Relaxed structures: TaS2

In a sheet of TaS2, every S atom was replaced by Se or Te. Each began in the structure of TaS2, and the atoms and the in-plane lattice relaxed within its symmetry.

A sheet of TaS2, relaxed in PBEsol (GPAW):
3
Lattice="3.298 0 0 -1.649 2.8561 0 0 0 16.1331" pbc="T T F"
S 1.649 0.952 6.506
Ta 0 0 8.067
S 1.649 0.952 9.627

A sheet of TaSe2, relaxed in PBEsol (GPAW):
3
Lattice="3.4206 0 0 -1.7103 2.9623 0 0 0 16.3169" pbc="T T F"
Se 1.71 0.987 6.488
Ta 0 0 8.158
Se 1.71 0.987 9.829

A sheet of TaSe2, relaxed in LDA (SIESTA):
3
Lattice="3.4086 0 0 -1.7043 2.9519 0 0 0 16.3169" pbc="T T F"
Se 1.704 0.984 6.482
Ta 0 0 8.158
Se 1.704 0.984 9.835

A sheet of TaTe2, relaxed in PBEsol (GPAW):
3
Lattice="3.6315 0 0 -1.8157 3.1449 0 0 0 16.6087" pbc="T T F"
Te 1.816 1.048 6.478
Ta 0 0 8.304
Te 1.816 1.048 10.131

A sheet of TaTe2, relaxed in LDA (SIESTA):
3
Lattice="3.6287 0 0 -1.8143 3.1425 0 0 0 16.6087" pbc="T T F"
Te 1.814 1.048 6.475
Ta 0 0 8.304
Te 1.814 1.048 10.134

A sheet of TaSe2, held on the lattice of TaS2, relaxed in PBEsol (GPAW):
3
Lattice="3.298 0 0 -1.649 2.8561 0 0 0 16.1331" pbc="T T F"
Se 1.649 0.952 6.353
Ta 0 0 8.067
Se 1.649 0.952 9.78

A sheet of TaSe2, held on the lattice of TaS2, relaxed in r2SCAN (GPAW):
3
Lattice="3.3385 0 0 -1.6692 2.8912 0 0 0 16.1331" pbc="T T F"
Se 1.669 0.964 6.367
Ta 0 0 8.067
Se 1.669 0.964 9.767

A sheet of TaSe2, held on the lattice of TaS2, relaxed in LDA (SIESTA):
3
Lattice="3.269 0 0 -1.6345 2.831 0 0 0 16.1331" pbc="T T F"
Se 1.635 0.944 6.341
Ta 0 0 8.067
Se 1.635 0.944 9.792
